Relaxed structures: Pb2TiSnO6

In Pb2TiSnO6, one Sn atom in 4 was replaced by In or Bi. All runs used one cell of 40 atoms, in which the atoms and the lattice relaxed.

In substituting for Sn in Pb2TiSnO6 (P4mm), 1 in 4, relaxed in PBE (VASP):
{"group": "I4mm", "cell": {"a": 7.757, "c": 19.823}, "sites": [["In", "2a", 0, 0, 0.4055], ["O", "2a", 0, 0, 0.0021], ["O", "2a", 0, 0, 0.2355], ["O", "2a", 0, 0, 0.5092], ["O", "2a", 0, 0, 0.7361], ["O", "4b", 0, 0.5, 0.0003], ["O", "4b", 0, 0.5, 0.2371], ["O", "8d", 0, 0.2476, 0.8649], ["O", "8d", 0, 0.2505, 0.1229], ["O", "8d", 0, 0.2511, 0.624], ["O", "8d", 0, 0.2557, 0.3619], ["Pb", "8c", 0.2473, 0.2473, 0.5455], ["Pb", "8c", 0.248, 0.248, 0.285], ["Sn", "2a", 0, 0, 0.9028], ["Sn", "4b", 0, 0.5, 0.4007], ["Ti", "2a", 0, 0, 0.1479], ["Ti", "2a", 0, 0, 0.6487], ["Ti", "4b", 0, 0.5, 0.1496]]}

Bi substituting for Sn in Pb2TiSnO6 (P4mm), 1 in 4, spin-polarized, relaxed in PBE (VASP):
{"group": "I4mm", "cell": {"a": 7.809, "c": 19.73}, "sites": [["Bi", "2a", 0, 0, 0.4068], ["O", "2a", 0, 0, 0.0016], ["O", "2a", 0, 0, 0.2383], ["O", "2a", 0, 0, 0.5141], ["O", "2a", 0, 0, 0.7363], ["O", "4b", 0, 0.5, 0.2382], ["O", "4b", 0, 0.5, 0.4996], ["O", "8d", 0, 0.2476, 0.8636], ["O", "8d", 0, 0.2496, 0.1255], ["O", "8d", 0, 0.2516, 0.6256], ["O", "8d", 0, 0.2585, 0.3595], ["Pb", "8c", 0.2468, 0.2468, 0.7812], ["Pb", "8c", 0.2474, 0.2474, 0.0465], ["Sn", "2a", 0, 0, 0.9021], ["Sn", "4b", 0, 0.5, 0.4003], ["Ti", "2a", 0, 0, 0.1504], ["Ti", "2a", 0, 0, 0.6474], ["Ti", "4b", 0, 0.5, 0.1499]]}
